Relaxed structures: CaAu2Al

In CaAu2Al, one Ca atom in 8 was replaced by La or Hf. All runs used one cell of 32 atoms, in which the atoms and the lattice relaxed.

CaAu2Al (P63/mmc), relaxed in mBEEF (VASP):
{"group": "P6_3/mmc", "cell": {"a": 4.419, "c": 9.998}, "sites": [["Al", "2a", 0, 0, 0], ["Au", "4f", "1/3", "2/3", 0.0636], ["Ca", "2d", "1/3", "2/3", 0.75]]}

La substituting for Ca in CaAu2Al (P63/mmc), 1 in 8, relaxed in r2SCAN (VASP):
{"group": "P-6m2", "cell": {"a": 8.93, "c": 9.776}, "sites": [["Al", "2h", "1/3", "2/3", 0.2512], ["Al", "6n", 0.3338, 0.1669, 0.2531], ["Au", "2g", 0, 0, 0.3388], ["Au", "2i", "2/3", "1/3", 0.1779], ["Au", "6n", 0.0001, 0.5, 0.319], ["Au", "6n", 0.1659, 0.3317, 0.1829], ["Ca", "1f", "2/3", "1/3", 0.5], ["Ca", "3j", 0.0017, 0.5008, 0], ["Ca", "3k", 0.1704, 0.3409, 0.5], ["La", "1a", 0, 0, 0]]}

La substituting for Ca in CaAu2Al (P63/mmc), 1 in 8, relaxed in PBEsol (Quantum ESPRESSO):
{"group": "P-6m2", "cell": {"a": 8.911, "c": 9.48}, "sites": [["Al", "2h", "1/3", "2/3", 0.252], ["Al", "6n", 0.334, 0.167, 0.2531], ["Au", "2g", 0, 0, 0.3388], ["Au", "2i", "2/3", "1/3", 0.1742], ["Au", "6n", 0.1666, 0.3332, 0.1791], ["Au", "6n", 0.5001, 0.0002, 0.3236], ["Ca", "1f", "2/3", "1/3", 0.5], ["Ca", "3j", 0.0016, 0.5008, 0], ["Ca", "3k", 0.1695, 0.3391, 0.5], ["La", "1a", 0, 0, 0]]}

La substituting for Ca in CaAu2Al (P63/mmc), 1 in 8, relaxed in mBEEF (VASP):
{"group": "P-6m2", "cell": {"a": 8.831, "c": 10.096}, "sites": [["Al", "2h", "1/3", "2/3", 0.25], ["Al", "6n", 0.3326, 0.1663, 0.2525], ["Au", "2g", 0, 0, 0.3308], ["Au", "2i", "2/3", "1/3", 0.1882], ["Au", "6n", 0.001, 0.5005, 0.3108], ["Au", "6n", 0.1652, 0.3304, 0.1879], ["Ca", "1f", "2/3", "1/3", 0.5], ["Ca", "3j", 0.5, 0, 0], ["Ca", "3k", 0.1702, 0.3404, 0.5], ["La", "1a", 0, 0, 0]]}

Hf substituting for Ca in CaAu2Al (P63/mmc), 1 in 8, relaxed in r2SCAN (VASP):
{"group": "P-6m2", "cell": {"a": 8.912, "c": 9.404}, "sites": [["Al", "2h", "1/3", "2/3", 0.2498], ["Al", "6n", 0.3335, 0.1668, 0.2474], ["Au", "2g", 0, 0, 0.3289], ["Au", "2i", "2/3", "1/3", 0.1763], ["Au", "6n", 0.0044, 0.5022, 0.3192], ["Au", "6n", 0.1597, 0.3194, 0.1614], ["Ca", "1f", "2/3", "1/3", 0.5], ["Ca", "3j", 0.501, 0.002, 0], ["Ca", "3k", 0.168, 0.3359, 0.5], ["Hf", "1a", 0, 0, 0]]}

Hf substituting for Ca in CaAu2Al (P63/mmc), 1 in 8, relaxed in PBEsol (Quantum ESPRESSO):
{"group": "P-6m2", "cell": {"a": 8.905, "c": 9.119}, "sites": [["Al", "2h", "1/3", "2/3", 0.2514], ["Al", "6n", 0.3345, 0.1672, 0.2465], ["Au", "2g", 0, 0, 0.3301], ["Au", "2i", "2/3", "1/3", 0.1702], ["Au", "6n", 0.003, 0.5015, 0.3253], ["Au", "6n", 0.1606, 0.3213, 0.1621], ["Ca", "1f", "2/3", "1/3", 0.5], ["Ca", "3j", 0.0013, 0.5006, 0], ["Ca", "3k", 0.1668, 0.3336, 0.5], ["Hf", "1a", 0, 0, 0]]}

Hf substituting for Ca in CaAu2Al (P63/mmc), 1 in 8, relaxed in mBEEF (VASP):
{"group": "P-6m2", "cell": {"a": 8.848, "c": 9.522}, "sites": [["Al", "2h", "1/3", "2/3", 0.2475], ["Al", "6n", 0.3328, 0.1664, 0.2465], ["Au", "2g", 0, 0, 0.3185], ["Au", "2i", "2/3", "1/3", 0.1833], ["Au", "6n", 0.0051, 0.5026, 0.3141], ["Au", "6n", 0.16, 0.32, 0.1611], ["Ca", "1f", "2/3", "1/3", 0.5], ["Ca", "3j", 0.5029, 0.0058, 0], ["Ca", "3k", 0.1672, 0.3344, 0.5], ["Hf", "1a", 0, 0, 0]]}
